Computed properties of SrMg2Rh (Cmcm)

The starting structure is a calculated one from the Open Quantum Materials Database.

Method
We optimised the atoms and lattice with plane-wave r2SCAN in our DFT code, keeping the symmetry. For comparison we relaxed it with PBEsol (our DFT code), the machine-learned potential PET-OMAD-S and SOGGA (VASP).

Computing times, on virtual CPUs of a shared AMD EPYC server
Method | k-points | One run
r2SCAN (our DFT code) | 10×10×5 | 95 s on 1 CPU
r2SCAN (VASP) | 10×10×5 | not given
PBEsol (our DFT code) | 10×10×5 | 56 s on 1 CPU
SOGGA (VASP) | 10×10×5 | not given
r2SCAN+SOC (our DFT code) | 10×10×5 | 60 s on 4 CPUs
HSE06 (our DFT code) | 10×10×5 | 44 s on 12 CPUs
PET-OMAD-S | n/a | under 1 s on 1 CPU
PBEsol+DMFT (w2dynamics) | 8×8×4 | not given
One run is the wall time to compute the 8-atom cell from scratch, at fixed geometry with those k-points, plus any analysis of its bands, orbitals and charges, which differs between methods. DMFT's k-points and times are for primitive cells, which can have fewer atoms, and one run covers its bands and all the iterations of its loop.

SOGGA is a GGA for solids, which keeps the gradient expansion to second order. The density of states is a broadened average over interpolated bands, and can be 20% or more from the value at the Fermi level itself.

Structure
The crystal is orthorhombic (Cmcm). Its primitive cell in extended XYZ format, in Å:
8
Lattice="2.1624 -5.6124 0 2.1624 5.6124 0 0 0 8.0753" pbc="T T T"
Mg 2.162 -1.934 0.512
Mg 2.162 1.934 7.563
Mg 2.162 1.934 4.55
Mg 2.162 -1.934 3.525
Sr 2.162 -5.032 2.019
Sr 2.162 5.032 6.056
Rh 2.162 3.02 2.019
Rh 2.162 -3.02 6.056

Stability
At 0 K, PBEsol finds no imaginary vibration at the zone centre.

Properties
Formation energy (eV/atom): r2SCAN gives −0.329, PBEsol gives −0.291, PET-OMAD-S gives −0.294, SOGGA gives −0.233
Volume per atom (Å³): r2SCAN gives 24.50, PBEsol gives 23.71, PET-OMAD-S gives 23.74, SOGGA gives 23.61
Bulk modulus (GPa): PBEsol gives 42, PET-OMAD-S gives 41
Density of states at E_F (states/eV per atom): r2SCAN gives 0.47, PBEsol gives 0.50, SOGGA gives 0.50
Shear modulus (GPa): PBEsol gives 25, PET-OMAD-S gives 24
Debye temperature from elasticity (K): PBEsol gives 281, PET-OMAD-S gives 277
Highest phonon at Γ (cm⁻¹): PBEsol gives 274, PET-OMAD-S gives 274

It has no band gap in r2SCAN. It has none in HSE06 either. Dynamical mean-field theory (PBEsol+DMFT in w2dynamics; U = 4.5 eV and J = 0.67 eV on Rh d) describes the paramagnet at 600 K. Such results depend on U and J. The paramagnet is a Fermi liquid. It has a mass enhancement of 1.0 and no large unscreened d moment.